Relaxed structures: InSbSeTe2

In InSbSeTe2, every Sb atom was replaced by Al, Sc, Ga or Bi. Each began in the structure of InSbSeTe2, and the atoms and the lattice relaxed within its symmetry.

InSbSeTe2 (R3m), relaxed in rVV10 (VASP):
{"group": "R3m", "cell": {"a": 4.293, "c": 29.632}, "sites": [["In", "3a", 0, 0, 0.3952], ["Sb", "3a", 0, 0, 0.6064], ["Se", "3a", 0, 0, 0.0029], ["Te", "3a", 0, 0, 0.2141], ["Te", "3a", 0, 0, 0.7815]]}

InSbSeTe2 (R3m), relaxed in LDA (GPAW):
{"group": "R3m", "cell": {"a": 4.134, "c": 28.248}, "sites": [["In", "3a", 0, 0, 0.605], ["Sb", "3a", 0, 0, 0.3936], ["Se", "3a", 0, 0, 0.9967], ["Te", "3a", 0, 0, 0.217], ["Te", "3a", 0, 0, 0.7876]]}

InSbSeTe2 (R3m), relaxed in r2SCAN+rVV10+SOC (our DFT code):
{"group": "R3m", "cell": {"a": 4.186, "c": 29.803}, "sites": [["In", "3a", 0, 0, 0.6066], ["Sb", "3a", 0, 0, 0.392], ["Se", "3a", 0, 0, 0.9969], ["Te", "3a", 0, 0, 0.2217], ["Te", "3a", 0, 0, 0.7829]]}

InAlSeTe2 (R3m), unstable to distortion according to a learned potential, relaxed in LDA (CP2K):
{"group": "R3m", "cell": {"a": 3.95, "c": 29.087}, "sites": [["Al", "3a", 0, 0, 0.394], ["In", "3a", 0, 0, 0.6085], ["Se", "3a", 0, 0, 0.0048], ["Te", "3a", 0, 0, 0.2176], ["Te", "3a", 0, 0, 0.7751]]}

InScSeTe2 (R3m), unstable to distortion according to a learned potential, relaxed in LDA (CP2K):
{"group": "R3m", "cell": {"a": 4.035, "c": 28.986}, "sites": [["In", "3a", 0, 0, 0.605], ["Sc", "3a", 0, 0, 0.3923], ["Se", "3a", 0, 0, 0.004], ["Te", "3a", 0, 0, 0.2187], ["Te", "3a", 0, 0, 0.78]]}

InGaSeTe2 (R3m), unstable to distortion according to a learned potential, relaxed in LDA (CP2K):
{"group": "R3m", "cell": {"a": 3.99, "c": 28.164}, "sites": [["Ga", "3a", 0, 0, 0.6037], ["In", "3a", 0, 0, 0.3916], ["Se", "3a", 0, 0, 0.9981], ["Te", "3a", 0, 0, 0.2213], ["Te", "3a", 0, 0, 0.7853]]}

InBiSeTe2 (R3m), relaxed in LDA (GPAW):
{"group": "R3m", "cell": {"a": 4.177, "c": 28.633}, "sites": [["Bi", "3a", 0, 0, 0.3941], ["In", "3a", 0, 0, 0.6038], ["Se", "3a", 0, 0, 0.9948], ["Te", "3a", 0, 0, 0.2177], ["Te", "3a", 0, 0, 0.7896]]}

InBiSeTe2 (R3m), relaxed in r2SCAN+rVV10+SOC (our DFT code):
{"group": "R3m", "cell": {"a": 4.23, "c": 30.002}, "sites": [["Bi", "3a", 0, 0, 0.3932], ["In", "3a", 0, 0, 0.6053], ["Se", "3a", 0, 0, 0.9942], ["Te", "3a", 0, 0, 0.2212], ["Te", "3a", 0, 0, 0.786]]}

InAlSeTe2 (R3m), held on the lattice of InSbSeTe2, relaxed in rVV10 (VASP):
{"group": "R3m", "cell": {"a": 4.297, "c": 29.622}, "sites": [["Al", "3a", 0, 0, 0.3951], ["In", "3a", 0, 0, 0.6059], ["Se", "3a", 0, 0, 0.0056], ["Te", "3a", 0, 0, 0.2203], ["Te", "3a", 0, 0, 0.7731]]}

InAlSeTe2 (R3m), held on the lattice of InSbSeTe2, relaxed in LDA (CP2K):
{"group": "R3m", "cell": {"a": 4.166, "c": 28.633}, "sites": [["Al", "3a", 0, 0, 0.3943], ["In", "3a", 0, 0, 0.6064], ["Se", "3a", 0, 0, 0.0053], ["Te", "3a", 0, 0, 0.2204], ["Te", "3a", 0, 0, 0.7735]]}
